Ga2B4N5P (P3m1)

Ga2B4N5P was derived from Al2B4N5P (P3m1; itself made from BN by substitution) by replacing Al by Ga.

rev-vdW-DF2: plane-wave DFT (VASP), gave the structure

Computing times, on virtual CPUs of a shared Intel Xeon server
Method | k-points | One run
rev-vdW-DF2 (VASP) | 13×13×1 | 2.3 min on 1 CPU
SCAN (VASP) | 13×13×1 | 29 min on 1 CPU
One run is the wall time to compute the 12-atom cell from scratch, at fixed geometry with those k-points, plus any analysis of its bands, orbitals and charges, which differs between methods.

A machine-learned potential finds that this structure, once disturbed, distorts and gains at least 262 meV per atom. In a related crystal, the density of states within 0.4 eV of E_F still moved on a denser k-mesh. The formation energy's elemental references include orthorhombic P. The density of states is a broadened average over interpolated bands, and can be 20% or more from the value at the Fermi level itself.

The crystal is trigonal (P3m1). Its primitive cell in extended XYZ format, in Å:
12
Lattice="2.5702 0 0 -1.2851 2.2259 0 0 0 24.2198" pbc="T T T"
B 0 1.484 0.679
B 0 1.484 8.801
B 0 1.484 17.932
B 1.285 0.742 21.414
N 0 0 0.661
N 0 0 3.767
N 0 0 8.8
N 0 0 17.923
N 0 0 21.4
Ga 1.285 0.742 5.005
Ga 1.285 0.742 14.587
P 0 0 12.242

Property | rev-vdW-DF2
Formation energy (eV/atom) | −0.477
Volume per atom (Å³) | 11.55
Density of states within 0.4 eV of E_F (states/eV per atom) | 0.22

It has no band gap in rev-vdW-DF2.